Relaxed structures: NiCu2

Films of NiCu2 with (100) faces were cut to different thicknesses. Each has the bulk's composition, and bare surfaces. Indices refer to the conventional cell of the ordered crystal (Immm). On the cubic axes of the simpler crystal in which Ni and Cu aren't told apart, (100) is of the type {110}. The in-plane lattice was held at the bulk's, and all atoms relaxed.

The (100) surface of NiCu2 (Immm), 3.7 Å film, relaxed in PBEsol (VASP):
9
Lattice="7.4811 0 0 0 3.5317 0 0 0 15.4883" pbc="T T F"
Cu 1.24 1.766 6.541
Cu 6.241 1.766 6.541
Ni 3.741 1.766 6.618
Ni 0 0 7.744
Cu 2.486 0 7.744
Cu 4.995 0 7.744
Cu 1.24 1.766 8.947
Ni 3.741 1.766 8.87
Cu 6.241 1.766 8.947

The (100) surface of NiCu2 (Immm), 5.0 Å film, relaxed in PBEsol (VASP):
12
Lattice="7.4811 0 0 0 3.5317 0 0 0 16.7324" pbc="T T F"
Cu 1.234 1.766 6.561
Ni 3.741 1.766 6.628
Cu 6.247 1.766 6.561
Ni 0 0 7.735
Cu 2.492 0 7.691
Cu 4.989 0 7.691
Cu 1.248 1.766 9.041
Ni 3.741 1.766 8.997
Cu 6.233 1.766 9.041
Ni 0 0 10.105
Cu 2.506 0 10.171
Cu 4.975 0 10.171

The (100) surface of NiCu2 (Immm), 6.2 Å film, relaxed in PBEsol (VASP):
15
Lattice="7.4811 0 0 0 3.5317 0 0 0 17.9765" pbc="T T F"
Cu 1.237 1.766 6.543
Cu 6.244 1.766 6.543
Ni 3.741 1.766 6.648
Ni 0 0 7.714
Cu 2.49 0 7.707
Cu 4.991 0 7.707
Cu 1.235 1.766 8.988
Ni 3.741 1.766 8.988
Cu 6.246 1.766 8.988
Ni 0 0 10.262
Cu 2.49 0 10.269
Cu 4.991 0 10.269
Ni 3.741 1.766 11.329
Cu 1.237 1.766 11.433
Cu 6.244 1.766 11.433
